Relaxed structures: RuNbO4

Biaxial strain was applied to RuNbO4 in the (100) plane. Positive strain is tensile. Indices refer to the conventional cell of the ordered crystal (Cmmm). On the tetragonal axes of the simpler crystal in which Ru and Nb aren't told apart, (100) is of the type {110}. The atoms and the rest of the lattice relaxed, so that the only stress is the imposed one.

RuNbO4 (Cmmm), +0.8% biaxial strain in the (100) plane, spin-polarized, relaxed in PBEsol (GPAW):
{"group": "Cmmm", "cell": {"a": 6.46, "b": 6.643, "c": 3.107}, "sites": [["Nb", "2a", 0, 0, 0], ["O", "4g", 0.1923, 0.5, 0], ["O", "4j", 0, 0.1946, 0.5], ["Ru", "2c", 0, 0.5, 0.5]]}

RuNbO4 (Cmmm), +2.4% biaxial strain in the (100) plane, spin-polarized, relaxed in PBEsol (GPAW):
{"group": "Cmmm", "cell": {"a": 6.405, "b": 6.748, "c": 3.157}, "sites": [["Nb", "2a", 0, 0, 0], ["O", "4g", 0.1903, 0.5, 0], ["O", "4j", 0, 0.1924, 0.5], ["Ru", "2c", 0, 0.5, 0.5]]}

RuNbO4 (Cmmm), +2.4% biaxial strain in the (100) plane, other dimensions held, spin-polarized, relaxed in PBEsol (GPAW):
{"group": "Cmmm", "cell": {"a": 6.49, "b": 6.748, "c": 3.157}, "sites": [["Nb", "2a", 0, 0, 0], ["O", "4g", 0.1914, 0.5, 0], ["O", "4j", 0, 0.1923, 0.5], ["Ru", "2c", 0, 0.5, 0.5]]}
